Monoclinic In3GaAs2Sb2 from first principles

The starting structure is that of InSb (Pmmn), with 1/4 of the In replaced by Ga and 1/2 of the Sb replaced by As in one ordered arrangement.

The geometry is from r2SCAN (our DFT code, 500 eV cutoff) under symmetry constraints. Values from the machine-learned potential SevenNet-l3i5 follow a separate relaxation.

Computing times, on virtual CPUs of a shared Intel Xeon (Granite Rapids) server
Method | k-points | One run
r2SCAN (our DFT code) | 7×6×7 | 2.1 min on 6 CPUs
r2SCAN (VASP) | 7×6×7 | not given
r2SCAN+D3(BJ) (VASP) | 7×6×7 | not given
SevenNet-l3i5 | n/a | under 1 s on 1 CPU
One run is the wall time to compute the 8-atom cell from scratch, at fixed geometry with those k-points, plus any analysis of its bands, orbitals and charges, which differs between methods.

The density of states is a broadened average over interpolated bands, and can be 20% or more from the value at the Fermi level itself. The k-mesh alone can make changes of about 3% in the density of states, so its trend here is hardly resolved.

The crystal is monoclinic (Pm). Its primitive cell in POSCAR format:
In3GaAs2Sb2
1.0
3.0788 0 5.3954
0 5.5974 0
-6.4335 0 0.1494
Ga As In Sb
1 2 3 2
Direct
0.0345 0 0.9823
0.0053 0.5 0.0119
0.4667 0 0.0008
0.5455 0.5 0.9981
0.9612 0 0.3871
0.4412 0.5 0.4384
0.5458 0 0.6147
0.9997 0.5 0.5665

Method | Formation energy (eV/atom) | Density of states within 0.4 eV of E_F (states/eV per atom)
r2SCAN | −0.010 | 0.37
SevenNet-l3i5 | 0.002 | n/a

At 0 K, SevenNet-l3i5 finds almost no stiffness against one strain.